Computed properties of Fe6CuSn4 (R-3m)

Fe6CuSn4 was derived from Fe6AuSn4 (R-3m; itself made from LiFe6Ge4 by substitution) by replacing Au by Cu.

Method
Structure relaxed by PBEsol in the program VASP. Relaxed separately: the machine-learned potential PET-OMat-S.

Computing times, on virtual CPUs of a shared server
Method | k-points | One run
PBEsol (VASP) | 7×7×7 | 2.8 min on 8 CPUs
PET-OMat-S | n/a | under 1 s on 1 CPU
One run is the wall time to compute the 11-atom cell from scratch, at fixed geometry with those k-points, plus any analysis of its bands, orbitals and charges, which differs between methods.

A machine-learned potential finds that this structure, once disturbed, distorts and gains at least 50 meV per atom. The density of states is a broadened average over interpolated bands, and can be 20% or more from the value at the Fermi level itself. The spins were started parallel, and another order may lie lower.

Structure
The crystal is trigonal, R-3m (No. 166, hexagonal axes), with a = 5.298 Å, c = 20.279 Å. Its sites are Fe 18h (0.0237, 0.5118, 0.1114); Sn 6c (0, 0, 0.1215), 6c (0, 0, 0.3297); Cu 3a (0, 0, 0).

Properties
Property | PBEsol | PET-OMat-S
Formation energy (eV/atom) | 0.099 | 0.149
Spin moment per atom (μB) | 1.13 | n/a
Volume per atom (Å³) | 14.94 | 15.82
Bulk modulus (GPa) | n/a | 91
Density of states within 0.4 eV of E_F (states/eV per atom) | 0.65 | n/a

It has no band gap in PBEsol, and the states at the Fermi level are mainly Fe d.

Stability
At 0 K, PET-OMat-S finds it unstable, with imaginary vibration at the zone centre (down to 91i cm⁻¹). In PBEsol it is unstable against its elements.